Computed properties of IrNi3Ag6Al2 (P3m1)

IrNi3Ag6Al2 was modelled from IrNi3Cu6Al2 (P3m1; itself made from Cu3Al by substitution) by replacing Cu by Ag.

The geometry is from r2SCAN (our DFT code, 500 eV cutoff) under symmetry constraints. Single-point runs followed with the hybrid HSE06 (our DFT code). Values from PBEsol (our DFT code) follow a separate relaxation.

Computing times, on virtual CPUs of a shared AMD EPYC server
Method | k-points | One run
r2SCAN (our DFT code) | 9×9×3 | 93 s on 1 CPU
r2SCAN (VASP) | 9×9×3 | not given
PBEsol (our DFT code) | 9×9×3 | 61 s on 1 CPU
r2SCAN+rVV10 (our DFT code) | 9×9×3 | 52 s on 1 CPU
HSE06 (our DFT code) | 9×9×3 | 1.9 min on 8 CPUs
One run is the wall time to compute the 12-atom cell from scratch, at fixed geometry with those k-points, plus any analysis of its bands, orbitals and charges, which differs between methods.

A machine-learned potential finds that this structure, once disturbed, distorts and gains at least 55 meV per atom. The properties listed below are for a state with no moment on Ni. HSE06 tends to make a metal's bands too wide and its moments too large, so a GGA is often nearer to measurement. The density of states is a broadened average over interpolated bands, and can be 20% or more from the value at the Fermi level itself.

The crystal is trigonal (P3m1). Its primitive cell in POSCAR format:
IrNi3Ag6Al2
1.0
4.3184 0 0
-2.1592 3.7399 0
0 0 11.0186
Al Ni Ag Ir
2 3 6 1
Direct
0 0 0.0158
0.3333 0.6667 0.3644
0 0 0.5126
0.3333 0.6667 0.585
0.3333 0.6667 0.0737
0.3333 0.6667 0.827
0.6667 0.3333 0.9125
0 0 0.7454
0.6667 0.3333 0.4042
0.6667 0.3333 0.1549
0 0 0.2636
0.6667 0.3333 0.6409

Property | r2SCAN | HSE06 | PBEsol
Formation energy (eV/atom) | 0.154 | n/a | 0.102
Volume per atom (Å³) | 14.83 | n/a | 14.49
Density of states within 0.4 eV of E_F (states/eV per atom) | 0.56 | 0.34 | 0.61

It has no band gap in r2SCAN, and the states at the Fermi level are mainly Ni d and Ir d. It has none in HSE06 either. BEEF-vdW in the program VASP has no result, as its relaxation didn't settle in 14 steps.

At 0 K, the machine-learned potential PET-OMat-S finds almost no stiffness against one strain. In r2SCAN it is unstable against its elements.